Relaxed structures: BaMn2Sn2

In BaMn2Sn2, every Sn atom was replaced by Al or Si. Each began in the structure of BaMn2Sn2, and the atoms and the lattice relaxed within its symmetry.

BaMn2Sn2 (I4/mmm), spin-polarized, relaxed in HSE12:
{"group": "I4/mmm", "cell": {"a": 4.807, "c": 11.966}, "sites": [["Ba", "2a", 0, 0, 0], ["Mn", "4d", 0, 0.5, 0.25], ["Sn", "4e", 0, 0, 0.3785]]}

BaMn2Sn2 (I4/mmm), spin-polarized, relaxed in HSE06:
{"group": "I4/mmm", "cell": {"a": 4.795, "c": 11.928}, "sites": [["Ba", "2a", 0, 0, 0], ["Mn", "4d", 0, 0.5, 0.25], ["Sn", "4e", 0, 0, 0.3775]]}

BaMn2Al2 (I4/mmm), spin-polarized, relaxed in r2SCAN:
{"group": "I4/mmm", "cell": {"a": 4.55, "c": 11.671}, "sites": [["Al", "4e", 0, 0, 0.3788], ["Ba", "2a", 0, 0, 0], ["Mn", "4d", 0, 0.5, 0.25]]}

BaMn2Al2 (I4/mmm), spin-polarized, relaxed in HSE12:
{"group": "I4/mmm", "cell": {"a": 4.644, "c": 11.853}, "sites": [["Al", "4e", 0, 0, 0.386], ["Ba", "2a", 0, 0, 0], ["Mn", "4d", 0, 0.5, 0.25]]}

BaMn2Al2 (I4/mmm), spin-polarized, relaxed in HSE06:
{"group": "I4/mmm", "cell": {"a": 4.628, "c": 11.798}, "sites": [["Al", "4e", 0, 0, 0.3845], ["Ba", "2a", 0, 0, 0], ["Mn", "4d", 0, 0.5, 0.25]]}

BaMn2Si2 (I4/mmm), spin-polarized, relaxed in r2SCAN (doubtful: it relaxed to a cell whose proportions differ from the given one's by over 8%):
{"group": "I4/mmm", "cell": {"a": 4.423, "c": 10.6}, "sites": [["Ba", "2a", 0, 0, 0], ["Mn", "4d", 0, 0.5, 0.25], ["Si", "4e", 0, 0, 0.3762]]}

BaMn2Si2 (I4/mmm), spin-polarized, relaxed in HSE12 (doubtful: it relaxed to a cell whose proportions differ from the given one's by over 8%):
{"group": "I4/mmm", "cell": {"a": 4.513, "c": 10.738}, "sites": [["Ba", "2a", 0, 0, 0], ["Mn", "4d", 0, 0.5, 0.25], ["Si", "4e", 0, 0, 0.3836]]}

BaMn2Si2 (I4/mmm), spin-polarized, relaxed in HSE06 (doubtful: it relaxed to a cell whose proportions differ from the given one's by over 8%):
{"group": "I4/mmm", "cell": {"a": 4.492, "c": 10.704}, "sites": [["Ba", "2a", 0, 0, 0], ["Mn", "4d", 0, 0.5, 0.25], ["Si", "4e", 0, 0, 0.3826]]}

BaMn2Al2 (I4/mmm), held on the lattice of BaMn2Sn2, spin-polarized, relaxed in PBEsol:
{"group": "I4/mmm", "cell": {"a": 4.605, "c": 11.497}, "sites": [["Al", "4e", 0, 0, 0.3688], ["Ba", "2a", 0, 0, 0], ["Mn", "4d", 0, 0.5, 0.25]]}

BaMn2Al2 (I4/mmm), held on the lattice of BaMn2Sn2, spin-polarized, relaxed in r2SCAN:
{"group": "I4/mmm", "cell": {"a": 4.751, "c": 11.771}, "sites": [["Al", "4e", 0, 0, 0.3778], ["Ba", "2a", 0, 0, 0], ["Mn", "4d", 0, 0.5, 0.25]]}

BaMn2Al2 (I4/mmm), held on the lattice of BaMn2Sn2, spin-polarized, relaxed in HSE12:
{"group": "I4/mmm", "cell": {"a": 4.808, "c": 11.962}, "sites": [["Al", "4e", 0, 0, 0.3855], ["Ba", "2a", 0, 0, 0], ["Mn", "4d", 0, 0.5, 0.25]]}

BaMn2Al2 (I4/mmm), held on the lattice of BaMn2Sn2, spin-polarized, relaxed in HSE06:
{"group": "I4/mmm", "cell": {"a": 4.796, "c": 11.926}, "sites": [["Al", "4e", 0, 0, 0.3841], ["Ba", "2a", 0, 0, 0], ["Mn", "4d", 0, 0.5, 0.25]]}
